Relaxed structures from a DFT study of InAs (F-43m) with Be on 3.12% of the In sites (5.6×10²⁰ cm⁻³); periodic array of neutral dopants, at the undoped r2SCAN+rVV10 lattice

They can include metastable forms, forms that only their symmetry keeps from distorting, and reference structures, such as a clean host or a free molecule. Many lattices were held, and may come from another functional.

A doped cell (32 As, 1 Be and 31 In atoms), relaxed in r2SCAN on the undoped crystal's lattice:
64
Lattice="12.1647 0 0 0 12.1647 0 0 0 12.1647" pbc="T T T"
In 2.968 2.969 0.03
In 6.082 6.08 0.002
In 12.163 6.082 0.003
In 9.193 9.193 0.03
Be 0 12.161 0.002
In 6.084 12.163 0.003
As 1.346 1.347 1.35
As 10.816 10.815 1.351
As 7.616 1.514 1.523
As 4.535 4.534 1.507
As 10.646 4.548 1.522
As 1.517 7.613 1.522
As 7.626 7.626 1.506
As 4.55 10.645 1.521
In 2.968 0.027 2.971
In 0.028 2.968 2.974
In 6.078 3.031 3.036
In 3.033 6.076 3.038
In 9.129 6.085 3.036
In 6.085 9.128 3.038
In 12.133 9.192 2.974
In 9.194 12.131 2.977
As 4.535 1.503 4.538
As 1.504 4.534 4.541
As 10.658 7.625 4.54
As 7.625 10.658 4.542
As 10.644 1.517 4.554
As 7.603 4.559 4.561
As 4.558 7.604 4.562
As 1.517 10.644 4.552
In 3.034 3.031 6.083
In 9.127 3.035 6.088
In 6.081 6.082 6.084
In 12.162 6.081 6.085
In 3.032 9.129 6.087
In 9.128 9.126 6.082
In -0.001 12.163 6.084
In 6.079 12.162 6.085
As 1.517 1.514 7.618
As 7.625 1.503 7.629
As 10.658 4.535 7.631
As 4.559 4.559 7.607
As 1.502 7.628 7.63
As 7.604 7.602 7.609
As 10.644 10.646 7.615
As 4.533 10.658 7.632
In 6.084 3.033 9.133
In 3.031 6.086 9.131
In 9.128 6.076 9.134
In 6.078 9.129 9.132
In 9.193 0.029 9.195
In 12.134 2.968 9.195
In 0.025 9.194 9.196
In 2.968 12.133 9.199
As 1.515 4.549 10.648
As 10.645 7.613 10.649
As 7.614 10.645 10.647
As 4.549 1.516 10.65
As 7.628 4.533 10.664
As 4.536 7.626 10.662
As 10.815 1.345 10.818
As 1.346 10.813 10.82
In 9.195 2.966 12.141
In 2.97 9.191 12.14
